Relaxed structures: Sc2HfNiCu2Al3

One point defect at a time was put into Sc2HfNiCu2Al3: Al vacancy (site 2 of 2); Sc vacancy; Ni-on-Cu antisite. The perfect cell has 27 atoms. Its lattice was held, and the atoms relaxed.

Sc2HfNiCu2Al3 (Cm), relaxed in r2SCAN:
{"group": "Cm", "cell": {"a": 6.89, "b": 11.982, "c": 3.505, "beta": 90.0}, "sites": [["Al", "2a", 0.0417, 0, 0.5002], ["Al", "4b", 0.1707, 0.3772, 0.5], ["Cu", "4b", 0.2957, 0.1654, 0.4999], ["Hf", "2a", 0.3881, 0, 0.9999], ["Ni", "2a", 0.2918, 0.5, 0.0001], ["Sc", "4b", 0.4983, 0.2965, 0]]}

Sc2HfNiCu2Al3 (Cm), relaxed in PBEsol:
{"group": "Cm", "cell": {"a": 6.875, "b": 11.962, "c": 3.463, "beta": 90.0}, "sites": [["Al", "2a", 0.0436, 0, 0.5001], ["Al", "4b", 0.1697, 0.3757, 0.5], ["Cu", "4b", 0.2956, 0.1657, 0.4999], ["Hf", "2a", 0.3897, 0, 0.9999], ["Ni", "2a", 0.2919, 0.5, 0.0001], ["Sc", "4b", 0.4976, 0.2972, 0]]}

A neutral Al vacancy (site 2 of 2) in Sc2HfNiCu2Al3 (Cm), 27-atom cell, relaxed in r2SCAN:
26
Lattice="3.5055 0 -6.89 -3.5055 5.9908 -3.445 3.5055 5.9908 3.445" pbc="T T T"
Ni 0.236 6.043 -8.854
Al 1.78 4.393 -8.057
Sc 3.589 2.392 -6.806
Hf 0.067 6.012 -6.18
Hf 3.41 6.04 -6.09
Cu 1.757 3.982 -5.468
Cu 1.7 8.021 -5.36
Al 1.821 1.427 -4.654
Al 1.858 10.559 -4.673
Al -1.72 5.93 -3.825
Al 5.375 5.989 -3.676
Al 1.601 5.981 -3.65
Sc -0.024 3.474 -3.469
Sc 3.502 3.59 -3.422
Sc 3.522 8.353 -3.415
Sc -0.074 8.47 -3.396
Cu 1.77 1.983 -2.056
Cu 1.784 9.98 -2.091
Ni 3.497 5.967 -2.041
Ni -0.26 6.142 -1.897
Al 1.617 4.592 -1.215
Al 1.702 7.409 -1.201
Sc -0.001 9.451 -0.044
Hf 3.546 5.978 0.689
Cu 1.723 4.21 1.362
Cu 1.792 7.926 1.425

A neutral Al vacancy (site 2 of 2) in Sc2HfNiCu2Al3 (Cm), 27-atom cell, relaxed in PBEsol:
26
Lattice="3.4634 0 -6.8749 -3.4634 5.9808 -3.4375 3.4634 5.9808 3.4375" pbc="T T T"
Ni 0.252 6.046 -8.83
Al 1.769 4.37 -8.031
Sc 3.556 2.372 -6.768
Hf 0.077 6.016 -6.186
Hf 3.366 6.045 -6.078
Cu 1.729 3.974 -5.457
Cu 1.675 8.013 -5.347
Al 1.851 10.528 -4.661
Al 1.788 1.435 -4.64
Al -1.692 5.922 -3.835
Al 5.323 5.974 -3.679
Al 1.564 5.973 -3.649
Sc -0.024 3.476 -3.46
Sc 3.457 3.582 -3.411
Sc 3.486 8.322 -3.411
Sc -0.077 8.465 -3.381
Cu 1.735 1.98 -2.052
Cu 1.786 9.962 -2.089
Ni 3.453 5.943 -2.04
Ni -0.291 6.177 -1.871
Al 1.574 4.575 -1.21
Al 1.694 7.41 -1.195
Sc -0.005 9.422 -0.054
Hf 3.502 5.952 0.676
Cu 1.688 4.19 1.363
Cu 1.791 7.913 1.424

A neutral Sc vacancy in Sc2HfNiCu2Al3 (Cm), 27-atom cell, relaxed in r2SCAN:
26
Lattice="3.5055 0 -6.89 -3.5055 5.9908 -3.445 3.5055 5.9908 3.445" pbc="T T T"
Ni -0.274 6.062 -8.95
Al 1.504 4.53 -8.078
Al 1.656 7.398 -8.139
Sc 3.41 2.497 -6.918
Hf 3.471 5.929 -6.28
Hf 0 6.085 -5.979
Cu 1.68 4.045 -5.471
Cu 1.88 7.941 -5.464
Al 1.622 1.615 -4.602
Al 2.012 10.289 -4.489
Al 5.107 6.058 -3.857
Al 1.984 6.05 -3.683
Al -1.848 6.026 -3.65
Sc 3.549 3.504 -3.405
Sc 0.025 8.413 -3.419
Sc -0.03 3.668 -3.308
Ni 0.037 6.041 -2.059
Cu 1.703 2.015 -2.004
Cu 1.863 9.976 -2.004
Ni 3.777 5.792 -1.887
Al 1.822 4.549 -1.199
Al 1.959 7.441 -1.24
Sc -0.018 9.487 -0.125
Hf 3.548 5.939 0.802
Cu 1.704 3.99 1.355
Cu 1.678 7.977 1.352

A neutral Sc vacancy in Sc2HfNiCu2Al3 (Cm), 27-atom cell, relaxed in PBEsol:
26
Lattice="3.4634 0 -6.8749 -3.4634 5.9808 -3.4375 3.4634 5.9808 3.4375" pbc="T T T"
Ni -0.272 6.056 -8.919
Al 1.488 4.509 -8.054
Al 1.64 7.404 -8.117
Sc 3.359 2.489 -6.895
Hf 3.434 5.919 -6.269
Hf -0.007 6.085 -5.984
Cu 1.645 4.042 -5.462
Cu 1.87 7.926 -5.456
Al 1.584 1.629 -4.596
Al 1.997 10.251 -4.476
Al 5.047 6.047 -3.855
Al -1.829 6.02 -3.651
Al 1.964 6.041 -3.687
Sc 3.504 3.499 -3.389
Sc 0.029 8.392 -3.411
Sc -0.03 3.672 -3.297
Ni 0.042 6.032 -2.052
Cu 1.67 2.013 -1.997
Cu 1.856 9.957 -1.998
Ni 3.733 5.767 -1.879
Al 1.795 4.518 -1.188
Al 1.946 7.444 -1.235
Sc -0.016 9.484 -0.126
Hf 3.509 5.917 0.789
Cu 1.681 3.977 1.354
Cu 1.653 7.968 1.351

A neutral Ni-on-Cu antisite in Sc2HfNiCu2Al3 (Cm), 27-atom cell, relaxed in r2SCAN:
27
Lattice="3.5055 0 -6.89 -3.5055 5.9908 -3.445 3.5055 5.9908 3.445" pbc="T T T"
Ni 0.003 5.997 -8.883
Al 1.753 4.517 -8.065
Al 1.753 7.479 -8.069
Sc 3.503 2.445 -6.867
Sc 3.479 9.507 -6.86
Hf 0.036 6.041 -6.099
Hf 3.467 6.036 -6.1
Cu 1.749 4.001 -5.48
Ni 1.757 7.942 -5.495
Al 1.741 1.476 -4.63
Al 1.769 10.5 -4.617
Al -1.771 5.984 -3.729
Al 1.757 5.989 -3.723
Al 5.273 5.987 -3.733
Sc 0.03 8.425 -3.476
Sc 3.479 8.417 -3.472
Sc 3.534 3.523 -3.405
Sc -0.001 3.564 -3.443
Cu 1.713 1.985 -2.038
Ni -0.011 6.006 -2.014
Ni 3.514 5.973 -2.014
Cu 1.757 10.005 -2.032
Al 1.735 4.53 -1.172
Al 1.764 7.459 -1.179
Hf 3.508 5.974 0.761
Cu 1.75 4.017 1.398
Cu 1.788 7.973 1.407

A neutral Ni-on-Cu antisite in Sc2HfNiCu2Al3 (Cm), 27-atom cell, relaxed in PBEsol:
27
Lattice="3.4634 0 -6.8749 -3.4634 5.9808 -3.4375 3.4634 5.9808 3.4375" pbc="T T T"
Ni 0.002 5.988 -8.86
Al 1.735 4.494 -8.038
Al 1.733 7.485 -8.046
Sc 3.46 2.433 -6.841
Sc 3.44 9.495 -6.838
Hf 0.032 6.035 -6.095
Hf 3.428 6.029 -6.096
Cu 1.728 3.996 -5.468
Ni 1.736 7.935 -5.481
Al 1.714 1.491 -4.613
Al 1.751 10.464 -4.6
Al -1.755 5.974 -3.735
Al 1.737 5.978 -3.728
Al 5.214 5.974 -3.739
Sc 0.028 8.402 -3.467
Sc 3.44 8.392 -3.465
Sc 3.489 3.523 -3.389
Sc -0.002 3.573 -3.432
Cu 1.679 1.983 -2.033
Ni -0.012 5.999 -2.01
Ni 3.474 5.959 -2.011
Cu 1.738 9.984 -2.029
Al 1.709 4.505 -1.164
Al 1.747 7.464 -1.173
Hf 3.466 5.957 0.745
Cu 1.727 4.007 1.397
Cu 1.78 7.96 1.404
